Relaxed structures: TaSTe

Films of TaSTe with (001) faces were cut to different thicknesses. Each has the bulk's composition, and bare surfaces. The in-plane lattice was held at the bulk's, and all atoms relaxed.

The (001) surface of TaSTe (F-43m), 5.3 Å film, relaxed in PBE:
12
Lattice="7.5207 0 0 0 7.5207 0 0 0 15.7456" pbc="T T F"
Te 0 2.234 5.93
Te 0 5.286 5.93
S 3.76 1.902 6.463
S 3.76 5.619 6.463
Ta 2.211 3.76 6.925
Ta 5.31 3.76 6.925
Ta 3.76 2.211 8.82
Ta 3.76 5.31 8.82
S 1.902 3.76 9.283
S 5.619 3.76 9.283
Te 2.234 0 9.816
Te 5.286 0 9.816

The (001) surface of TaSTe (F-43m), 10.6 Å film, relaxed in PBE:
24
Lattice="7.5207 0 0 0 7.5207 0 0 0 21.0637" pbc="T T F"
Te 0 2.341 5.866
Te 0 5.18 5.866
S 3.76 1.876 6.558
S 3.76 5.645 6.558
Ta 2.297 3.76 6.955
Ta 5.223 3.76 6.955
Ta 3.76 2.192 9.006
Ta 3.76 5.328 9.006
Te 1.864 0 9.205
Te 5.657 0 9.205
S 1.892 3.76 9.278
S 5.629 3.76 9.278
S 0 1.868 11.785
S 0 5.653 11.785
Te 3.76 1.896 11.859
Te 3.76 5.625 11.859
Ta 1.568 0 12.057
Ta 5.953 0 12.057
Ta 0 1.463 14.109
Ta 0 6.058 14.109
S 1.885 0 14.505
S 5.636 0 14.505
Te 1.419 3.76 15.198
Te 6.102 3.76 15.198

The (001) surface of TaSTe (F-43m), 16.0 Å film, relaxed in PBE:
36
Lattice="7.5207 0 0 0 7.5207 0 0 0 26.3818" pbc="T T F"
Te 0 2.339 5.8
Te 0 5.182 5.8
S 3.76 1.87 6.484
S 3.76 5.65 6.484
Ta 2.297 3.76 6.885
Ta 5.224 3.76 6.885
Ta 3.76 2.188 8.917
Ta 3.76 5.333 8.917
Te 1.859 0 9.211
Te 5.662 0 9.211
S 1.902 3.76 9.218
S 5.619 3.76 9.218
Te 3.76 1.83 11.774
Te 3.76 5.691 11.774
S 0 1.898 11.859
S 0 5.623 11.859
Ta 1.492 0 12.123
Ta 6.029 0 12.123
Ta 0 1.492 14.258
Ta 0 6.029 14.258
S 1.898 0 14.523
S 5.623 0 14.523
Te 1.83 3.76 14.608
Te 5.691 3.76 14.608
Te 0 1.859 17.171
S 3.76 1.902 17.163
S 3.76 5.619 17.163
Te 0 5.662 17.171
Ta 2.188 3.76 17.465
Ta 5.333 3.76 17.465
Ta 3.76 2.297 19.496
Ta 3.76 5.224 19.496
S 1.87 3.76 19.898
S 5.65 3.76 19.898
Te 2.339 0 20.581
Te 5.182 0 20.581
